TbCrB4 (Pbam)

The starting structure is Materials Project mp-1190703.

Method
VASP relaxed the atoms and the lattice in PBE, with PBE PAW potentials (B, Cr_pv, Tb_3), a 520 eV cutoff, Gaussian smearing of 0.1 eV and 5×2×8 k-points along the computed cell's own vectors. The spins are collinear and spin–orbit coupling is left out, so no moment has an orbital part. An atom's moment is the part within a sphere round it, so the atoms' moments needn't add up to the cell's. In a test, such moments on V to Ni lay typically 0.2 to 0.4 μB from measured ordered moments. In a test, a search of spin orders like the one below ended with antiparallel spins for three in four known antiferromagnets, and with parallel ones for seven in eight ferromagnets.

Computing times, on virtual CPUs of a shared server
Method | k-points | Work | Runs | Total CPU time
PBE (VASP) | 5×2×8 | 1 cell of 24 atoms, relaxed | 7 | 4 h
A total includes any relaxation, mostly from another method's geometry, and further runs for band edges, spin states, other properties or references, whose cells and meshes can differ.

The 4f electrons of Tb are frozen in the core, as in Tb³⁺, so no computed moment includes theirs. By Hund's rules the free ion has 9 μB, from spin and orbit together, and a crystal's field can lower that. The PBE formation energy is against the pure elements, each relaxed by the same method, and has no fitted corrections. In a test on known compounds, such values lay typically 0.05 eV per atom from measured enthalpies, and over 0.18 in one case of ten. It doesn't show whether the crystal is stable against other compounds.

Structure
The crystal is orthorhombic (Pbam). Its 24-atom cell in fractional coordinates:
a, b, c = 5.945, 11.492, 3.455 Å; α, β, γ = 90°, 90°, 90°
B 0.7805 0.184 0.5
B 0.2195 0.816 0.5
B 0.2805 0.316 0.5
B 0.7195 0.684 0.5
B 0.8621 0.0326 0.5
B 0.1379 0.9674 0.5
B 0.3621 0.4674 0.5
B 0.6379 0.5326 0.5
B 0.887 0.4534 0.5
B 0.113 0.5466 0.5
B 0.387 0.0466 0.5
B 0.613 0.9534 0.5
B 0.9751 0.3089 0.5
B 0.0249 0.6911 0.5
B 0.4751 0.1911 0.5
B 0.5249 0.8089 0.5
Cr 0.6235 0.0806 0
Cr 0.3765 0.9194 0
Cr 0.1235 0.4194 0
Cr 0.8765 0.5806 0
Tb 0.624 0.3492 0
Tb 0.376 0.6508 0
Tb 0.124 0.1508 0
Tb 0.876 0.8492 0

Spin moments in μB, without the 4f electrons of Tb, in the same order of atoms:
PBE: −0.02 0.02 0.02 −0.02 −0.02 0.02 0.02 −0.02 0.00 0.00 0.00 0.00 0.02 −0.02 −0.02 0.02 1.05 −1.05 −1.05 1.05 0.00 0.00 0.00 0.00

Results
Net spin moment of the 24-atom cell, without the 4f electrons of Tb: PBE gives 0.00 μB
Formation energy: PBE gives −0.659 eV/atom
Volume: PBE gives 9.83 Å³ per atom

In PBE the state given has antiparallel spins that cancel, and a gap at the computed k-points. Its spins started with sizes of 3 μB on Cr. The crystal was first relaxed from a start with parallel spins, and two other patterns of signs were then tried at that geometry. The lower lay 38 meV per atom of Cr below the first state, so it was relaxed in its turn and is the one given. The first had no atom with a moment of 0.1 μB or more, with a net moment of 0.00 μB for this cell. An order that wasn't tried may lie lower. The relaxation kept the symmetry of the atoms and their starting spins. Any distortions of under 0.02 Å were then averaged out.